Monoclinic In2AlGaSb4 from first principles

In2AlGaSb4 was built from InGaSb2 (Pmn21; itself made from InSb by substitution) by replacing 50% of the Ga by Al in an ordered pattern.

The geometry is from PBEsol (VASP, 450 eV cutoff) under symmetry constraints. Single-point runs followed with MS2 (GPAW). Values from the machine-learned potential PET-OMAD-S and PBE (GPAW) follow a separate relaxation.

Computing times, on virtual CPUs of a shared server
Method | k-points | One run
PBEsol (VASP) | 6×3×3 | not given
PBE (GPAW) | 6×3×3 | 3.1 min on 2 CPUs
MS2 (GPAW) | 6×3×3 | 9 min on 6 CPUs
HSE06 (VASP) | 3×2×2 | not given
PET-OMAD-S | n/a | under 1 s on 1 CPU
One run is the wall time to compute the 8-atom cell from scratch, at fixed geometry with those k-points, plus any analysis of its bands, orbitals and charges, which differs between methods.

data_In2AlGaSb4
_symmetry_space_group_name_H-M 'Pm'
_symmetry_Int_Tables_number 6
_cell_length_a 7.34
_cell_length_b 4.459
_cell_length_c 7.745
_cell_angle_alpha 90
_cell_angle_beta 90.06
_cell_angle_gamma 90
loop_
_atom_site_label
_atom_site_fract_x
_atom_site_fract_y
_atom_site_fract_z
Al1 0.5124 0.5 0.4208
Ga1 0.0123 0 0.58
In1 0.0121 0.5 0.0901
In2 0.512 0 0.9091
Sb1 0.1448 0.5 0.4323
Sb2 0.6295 0.5 0.0961
Sb3 0.1295 0 0.9027
Sb4 0.6475 0 0.5689

Al has 4 Sb at 2.66 to 2.70 Å; In has 4 Sb at 2.79 to 2.82 Å; Ga has 4 Sb at 2.64 to 2.69 Å.

Property | Method and value
Band gap (eV) | PBEsol gives 0.00, MS2 gives 0.16, PBE gives 0.00
Formation energy (eV/atom) | PBEsol gives −0.070, PET-OMAD-S gives −0.083, PBE gives −0.129
Volume per atom (Å³) | PBEsol gives 31.68, PET-OMAD-S gives 31.56, PBE gives 33.01
Bulk modulus (GPa) | PBEsol gives 47, PET-OMAD-S gives 45

It has no band gap in PBEsol.

At 0 K, PBEsol finds no imaginary vibration at the zone centre.